Crystal record: LiOsPb2O6 (Fm-3m)

The starting structure is that of Ba2LiOsO6 (Fm-3m), with Ba replaced by Pb.

PBE: plane-wave DFT (VASP), gave the structure
MACE-MPA-0: machine-learned potential, relaxed for itself
r2SCAN: meta-GGA DFT (our DFT code), relaxed for itself
PBEsol: plane-wave DFT (our DFT code), relaxed for itself

Computing times, on virtual CPUs of a shared Intel Xeon (Granite Rapids) server
Method | k-points | One run
PBE (VASP) | 7×7×7 | not given
PBEsol (our DFT code) | 7×7×7 | 9.6 s on 1 CPU
r2SCAN (our DFT code) | 7×7×7 | 19 s on 1 CPU
MACE-MPA-0 | n/a | under 1 s on 1 CPU
One run is the wall time to compute the 10-atom cell from scratch, at fixed geometry with those k-points, plus any analysis of its bands, orbitals and charges, which differs between methods.

A machine-learned potential finds that this structure, once disturbed, distorts and gains at least 38 meV per atom. The density of states is a broadened average over interpolated bands, and can be 20% or more from the value at the Fermi level itself.

data_LiOsPb2O6
_symmetry_space_group_name_H-M 'Fm-3m'
_symmetry_Int_Tables_number 225
_cell_length_a 7.984
_cell_length_b 7.984
_cell_length_c 7.984
_cell_angle_alpha 90
_cell_angle_beta 90
_cell_angle_gamma 90
loop_
_atom_site_label
_atom_site_fract_x
_atom_site_fract_y
_atom_site_fract_z
Li1 0 0 0.5
O1 0 0 0.2382
Os1 0 0 0
Pb1 0.25 0.25 0.25

At 0 K, PBE in our DFT code finds it unstable, with imaginary vibration at the zone centre (down to 144i cm⁻¹).

Property | Method and value
Formation energy (eV/atom) | PBE gives −1.213, MACE-MPA-0 gives −1.353, r2SCAN gives −1.342, PBEsol gives −1.281
Volume per atom (Å³) | PBE gives 12.72, MACE-MPA-0 gives 12.94, r2SCAN gives 12.28, PBEsol gives 12.10
Bulk modulus (GPa) | MACE-MPA-0 gives 76
Density of states at E_F (states/eV per atom) | PBE gives 0.33, r2SCAN gives 0.31, PBEsol gives 0.30
Highest phonon at Γ (cm⁻¹) | MACE-MPA-0 gives 726

It has no band gap in PBE, and the states at the Fermi level are mainly Os d and O p.